Relaxed structures: In2AlP2As

In In2AlP2As, every P atom was replaced by N or Sb. Each began in the structure of In2AlP2As, and the atoms and the lattice relaxed within its symmetry.

In2AlN2As (I-4m2), relaxed in r2SCAN (VASP):
{"group": "I-4m2", "cell": {"a": 3.67, "c": 15.019}, "sites": [["Al", "2b", 0, 0, 0.5], ["As", "2d", 0, 0.5, 0.75], ["In", "4e", 0, 0, 0.1325], ["N", "4f", 0, 0.5, 0.0508]]}

In2AlSb2As (I-4m2), relaxed in PBEsol (VASP):
{"group": "I-4m2", "cell": {"a": 4.428, "c": 18.754}, "sites": [["Al", "2b", 0, 0, 0.5], ["As", "2d", 0, 0.5, 0.75], ["In", "4e", 0, 0, 0.1711], ["Sb", "4f", 0, 0.5, 0.08]]}

In2AlSb2As (I-4m2), relaxed in LDA (GPAW):
{"group": "I-4m2", "cell": {"a": 4.375, "c": 18.513}, "sites": [["Al", "2b", 0, 0, 0.5], ["As", "2d", 0, 0.5, 0.75], ["In", "4e", 0, 0, 0.171], ["Sb", "4f", 0, 0.5, 0.0802]]}
